Relaxed structures: Sc2Ge2Te5

One point defect at a time was put into Sc2Ge2Te5: Te-on-Sc antisite; Ge vacancy. The perfect cell has 36 atoms. Its lattice was held, and the atoms relaxed.

A neutral Te-on-Sc antisite in Sc2Ge2Te5 (P-3m1), 36-atom cell, spin-polarized, relaxed in rev-vdW-DF2 (VASP):
{"group": "P3m1", "cell": {"a": 8.339, "c": 17.057}, "sites": [["Ge", "1b", "1/3", "2/3", 0.095], ["Ge", "1c", "2/3", "1/3", 0.8826], ["Ge", "3d", 0.1677, 0.3355, 0.9038], ["Ge", "3d", 0.3318, 0.1659, 0.1051], ["Sc", "1a", 0, 0, 0.317], ["Sc", "3d", 0.5017, 0.0034, 0.3179], ["Sc", "3d", 0.5031, 0.0063, 0.691], ["Te", "1a", 0, 0, 0.003], ["Te", "1a", 0, 0, 0.6389], ["Te", "1b", "1/3", "2/3", 0.4039], ["Te", "1b", "1/3", "2/3", 0.7979], ["Te", "1c", "2/3", "1/3", 0.2076], ["Te", "1c", "2/3", "1/3", 0.597], ["Te", "3d", 0.1671, 0.3342, 0.2086], ["Te", "3d", 0.191, 0.3819, 0.5863], ["Te", "3d", 0.333, 0.1665, 0.7957], ["Te", "3d", 0.3331, 0.1665, 0.4077], ["Te", "3d", 0.5013, 0.0026, 0.0028]]}
